Relaxed structures: LiFeSi2O6

Films of LiFeSi2O6 were cut with (001) or (110) faces. Each has the bulk's composition, and bare surfaces. The in-plane lattice was held at the bulk's, and all atoms relaxed.

The (001) surface of LiFeSi2O6 (C2/c), 9.9 Å film, spin-polarized, not the ground state, relaxed in HSE06:
40
Lattice="6.5257 0.036 0 -0.7301 6.4849 0 0 0 22.341" pbc="T T F"
O 4.422 1.494 6.538
O 3.232 3.985 6.818
Li 3.466 6.193 6.777
O 1.487 1.798 7.048
Si 4.453 2.91 7.189
Fe 1.355 3.667 7.235
O 5.922 3.686 7.341
O 1.371 5.683 7.843
Si 1.338 0.608 8.052
O 6.335 0.392 8.538
O 4.183 2.702 8.918
O 1.644 3.515 9.3
Li 5.935 3.509 9.303
O 2.155 0.987 9.53
Si 2.834 2.48 9.75
O 3.663 5.639 9.805
Fe 1.839 5.405 9.87
Si 5.104 6.3 9.961
O -0.268 5.186 10.457
O 5.811 1.073 11.011
O 3.108 2.672 11.33
O 1.931 5.007 11.884
Si 3.085 3.93 12.38
O 4.526 4.591 12.536
Fe -0.176 4.789 12.471
Si 6.085 1.265 12.591
O 0.238 2.722 12.811
O 0.75 0.194 13.041
Li 2.984 0.236 13.038
O 4.736 1.043 13.423
O 2.584 3.353 13.803
Si 1.056 3.101 14.289
O 0.292 4.51 14.498
O 2.997 0.059 15
Fe 1.039 0.042 15.106
Si 4.466 0.835 15.152
O 0.907 1.911 15.293
O 4.956 6.245 15.523
Li 4.723 4.037 15.564
O 4.497 2.251 15.803

The (001) surface of LiFeSi2O6 (C2/c), 9.9 Å film, spin-polarized, not the ground state, relaxed in PBEsol:
40
Lattice="6.5303 -0.0005 0 -0.7669 6.4852 0 0 0 22.341" pbc="T T F"
O 4.345 1.456 6.665
O 1.475 1.875 7.019
O 3.204 3.968 6.951
Li 3.344 6.133 6.962
Si 4.432 2.879 7.322
Fe 1.325 3.696 7.296
O 5.926 3.648 7.414
O 1.36 5.694 7.656
Si 1.361 0.607 7.984
O 6.346 0.342 8.447
O 4.186 2.723 9.043
O 1.582 3.489 9.351
O 2.155 0.964 9.472
Li 6.006 3.421 9.45
Si 2.783 2.461 9.806
O 3.625 5.685 9.788
Fe 1.806 5.397 9.898
Si 5.104 6.292 9.913
O -0.29 5.201 10.419
O 5.905 1.121 10.927
O 3 2.572 11.414
O 1.898 4.978 11.922
Si 3.034 3.886 12.428
Fe -0.199 4.782 12.443
Si 6.121 1.232 12.535
O 4.513 4.493 12.553
Li 2.899 0.272 12.891
O 0.219 2.73 12.869
O 0.792 0.204 12.99
O 4.719 0.97 13.298
O 2.559 3.351 13.894
Si 1.013 3.086 14.357
O 0.247 4.484 14.685
O 2.979 0.045 14.927
Si 4.473 0.814 15.019
Fe 0.282 6.483 15.045
O 0.899 1.818 15.322
Li 4.793 4.045 15.379
O 4.934 6.21 15.39
O 4.559 2.237 15.676

The (001) surface of LiFeSi2O6 (C2/c), 9.9 Å film, spin-polarized, not the ground state, relaxed in r2SCAN:
40
Lattice="6.5128 0.03 0 -0.7345 6.4713 0 0 0 22.341" pbc="T T F"
O 4.405 1.465 6.587
O 3.24 3.969 6.848
Li 3.449 6.132 6.837
O 1.492 1.792 7.032
Si 4.447 2.888 7.229
Fe 1.352 3.659 7.24
O 5.915 3.662 7.372
O 1.386 5.668 7.824
Si 1.345 0.598 8.036
O 6.323 0.371 8.509
O 4.178 2.689 8.959
O 1.627 3.493 9.32
Li 5.968 3.445 9.351
O 2.139 0.976 9.531
Si 2.82 2.462 9.777
O 3.648 5.628 9.801
Fe 1.824 5.388 9.876
Si 5.096 6.284 9.943
O -0.272 5.174 10.45
O 5.818 1.091 10.976
O 3.08 2.638 11.365
O 1.923 4.996 11.891
Si 3.067 3.916 12.398
O 4.516 4.572 12.54
Fe -0.174 4.782 12.465
Si 6.078 1.266 12.564
O 0.246 2.723 12.81
O 0.758 0.206 13.021
Li 2.93 0.284 12.99
O 4.72 1.039 13.382
O 2.575 3.358 13.832
Si 1.04 3.1 14.305
O 0.265 4.502 14.517
O 2.983 0.067 14.969
Fe 1.033 0.039 15.101
Si 4.451 0.841 15.112
O 0.893 1.907 15.309
Li 4.714 4.068 15.504
O 4.923 6.231 15.493
O 4.493 2.263 15.754

The (001) surface of LiFeSi2O6 (C2/c), 9.9 Å film, spin-polarized, not the ground state, relaxed in r2SCAN+rVV10:
40
Lattice="6.4837 0.0307 0 -0.7305 6.4425 0 0 0 22.341" pbc="T T F"
O 4.39 1.448 6.607
O 3.235 3.956 6.87
Li 3.456 6.086 6.861
O 1.492 1.783 7.029
Si 4.432 2.869 7.251
Fe 1.349 3.646 7.252
O 5.893 3.648 7.4
O 1.388 5.637 7.825
Si 1.337 0.592 8.031
O 6.285 0.361 8.495
O 4.163 2.666 8.98
O 1.611 3.468 9.336
Li 5.952 3.403 9.378
O 2.117 0.96 9.539
Si 2.803 2.441 9.794
O 3.627 5.597 9.81
Fe 1.806 5.361 9.882
Si 5.071 6.258 9.936
O -0.268 5.15 10.447
O 5.8 1.106 10.957
O 3.058 2.607 11.384
O 1.913 4.975 11.894
Si 3.057 3.898 12.405
Si 6.055 1.272 12.547
O 4.502 4.559 12.531
Fe -0.161 4.764 12.459
O 0.258 2.722 12.802
O 0.764 0.214 13.005
Li 2.907 0.31 12.963
O 4.695 1.047 13.361
O 2.574 3.353 13.846
Si 1.038 3.091 14.31
O 0.257 4.488 14.516
O 2.965 0.065 14.941
Fe 1.026 0.036 15.089
Si 4.426 0.844 15.09
O 0.883 1.899 15.312
Li 4.672 4.07 15.48
O 4.893 6.2 15.471
O 4.468 2.265 15.734

The (110) surface of LiFeSi2O6 (C2/c), 12.6 Å film, spin-polarized, not the ground state, relaxed in HSE06:
40
Lattice="5.3053 -0.0021 0 -1.7055 6.2989 0 0 0 25.237" pbc="T T F"
O 4.214 1.989 6.306
O 2.909 5.411 6.587
Fe 3.572 3.636 6.999
Si 4.442 0.628 7.165
O 2.052 2.993 7.879
O 3.054 0.495 8.103
O 0.423 0.873 8.147
Li 1.163 4.723 8.16
Si 1.841 1.53 8.538
O -0.609 3.952 8.476
Si -0.679 4.136 10.072
O 1.805 1.659 10.157
O 0.769 4.853 10.35
O 3.407 5.163 10.443
O 4.441 2.8 10.974
Li 0.156 1.102 11.052
Si 2.034 5.13 11.335
Fe 2.827 1.982 11.669
O 3.709 0.306 11.976
O 2.141 3.857 12.364
O 1.263 1.441 12.873
O -0.305 4.992 13.261
Fe 0.577 3.316 13.569
Si 1.37 0.168 13.902
Li 3.248 4.196 14.185
O 4.268 2.496 14.263
O -0.003 0.135 14.794
O 2.635 0.445 14.887
O 1.599 3.639 15.08
Si 4.083 1.162 15.165
Si 1.563 3.768 16.699
O 4.013 1.346 16.761
Li 2.241 0.575 17.077
O 2.981 4.425 17.09
O 0.35 4.803 17.134
O 1.352 2.305 17.358
Si -1.038 4.669 18.072
Fe -0.169 1.662 18.238
O -1.211 6.186 18.65
O -0.81 3.309 18.931

The (110) surface of LiFeSi2O6 (C2/c), 12.6 Å film, spin-polarized, not the ground state, relaxed in PBEsol:
40
Lattice="5.3088 -0.0002 0 -1.7043 6.304 0 0 0 25.237" pbc="T T F"
O 4.381 2.015 6.388
O 3.095 5.435 6.668
Fe 3.708 3.651 7.055
Si 4.589 0.646 7.256
O 2.148 3.011 7.879
O 3.164 0.495 8.147
Li 1.264 4.727 8.237
O 0.528 0.889 8.308
Si 1.978 1.563 8.601
O -0.52 3.898 8.571
O 2.007 1.752 10.222
Si -0.588 4.167 10.165
O 0.853 4.941 10.361
O 3.486 5.204 10.488
Li 0.286 1.128 11.04
O -0.707 2.865 11.147
Si 2.106 5.161 11.388
Fe 2.95 2.02 11.803
O 3.781 0.324 12.067
O 2.163 3.873 12.404
O 1.245 1.431 12.833
O -0.373 4.98 13.17
Fe 0.458 3.284 13.434
Si 1.302 0.143 13.849
O 4.115 2.439 14.09
Li 3.122 4.176 14.197
O 5.231 0.1 14.749
O 2.555 0.363 14.876
O 1.402 3.552 15.015
Si 3.996 1.137 15.072
Si 1.431 3.741 16.636
O 3.928 1.406 16.666
O 2.88 4.415 16.929
Li 2.144 0.577 17
O 0.244 4.809 17.09
O 1.26 2.293 17.358
Si -1.181 4.658 17.981
Fe -0.3 1.653 18.182
O -1.391 6.173 18.569
O 4.336 3.289 18.849

The (110) surface of LiFeSi2O6 (C2/c), 12.6 Å film, spin-polarized, not the ground state, relaxed in r2SCAN:
40
Lattice="5.298 0.0078 0 -1.6914 6.2894 0 0 0 25.237" pbc="T T F"
O 4.484 1.968 6.434
O 3.194 5.408 6.731
Fe 3.792 3.608 7.091
Si 4.68 0.623 7.323
O 2.22 2.974 7.897
O 3.26 0.496 8.213
Li 1.34 4.693 8.285
O 0.626 0.86 8.374
O -0.431 3.806 8.625
Si 2.065 1.552 8.658
Si -0.538 4.141 10.192
O 2.097 1.79 10.262
O 0.85 4.981 10.398
O 3.477 5.126 10.447
Li 0.352 1.128 11.02
O -0.611 2.89 11.24
Si 2.135 5.159 11.379
Fe 2.998 2.027 11.896
O 3.854 0.323 12.054
O 2.147 3.887 12.401
O 1.262 1.412 12.836
O -0.445 4.976 13.183
Fe 0.411 3.272 13.341
Si 1.274 0.14 13.858
O 4.02 2.409 13.997
Li 3.057 4.171 14.217
O 5.23 0.181 14.79
O 2.559 0.318 14.839
Si 3.947 1.158 15.045
O 1.312 3.509 14.975
O 3.84 1.493 16.612
Si 1.344 3.747 16.579
O 2.783 4.439 16.863
Li 2.069 0.606 16.952
O 0.149 4.803 17.024
O 1.189 2.325 17.34
Si 4.027 4.684 17.914
Fe -0.383 1.691 18.146
O -1.476 6.18 18.506
O 4.223 3.338 18.803

The (110) surface of LiFeSi2O6 (C2/c), 12.6 Å film, spin-polarized, not the ground state, relaxed in r2SCAN+rVV10:
40
Lattice="5.2861 0.0163 0 -1.6775 6.2629 0 0 0 25.237" pbc="T T F"
O 4.518 1.968 6.456
O 3.241 5.396 6.752
Fe 3.821 3.6 7.11
Si 4.706 0.63 7.353
O 2.241 2.973 7.906
O 3.283 0.499 8.237
Li 1.366 4.684 8.314
O 0.651 0.858 8.421
O -0.394 3.774 8.647
Si 2.092 1.56 8.683
Si -0.518 4.129 10.206
O 2.129 1.815 10.282
O 0.854 4.993 10.414
O 3.474 5.11 10.44
Li 0.375 1.117 10.998
O -0.577 2.883 11.262
Si 2.146 5.151 11.39
Fe 3.011 2.034 11.93
O 3.867 0.333 12.077
O 2.15 3.88 12.41
O 1.26 1.404 12.827
O -0.457 4.952 13.161
Fe 0.399 3.25 13.307
Si 1.264 0.134 13.847
O 3.987 2.401 13.975
Li 3.035 4.168 14.239
O 5.222 0.191 14.797
O 2.556 0.291 14.823
Si 3.928 1.156 15.031
O 1.281 3.47 14.955
O 3.804 1.51 16.59
Si 1.318 3.725 16.554
O 2.759 4.426 16.816
Li 2.044 0.601 16.923
O 0.127 4.785 17
O 1.168 2.312 17.331
Si 3.99 4.671 17.884
Fe -0.411 1.684 18.127
O -1.509 6.151 18.485
O 4.178 3.333 18.781
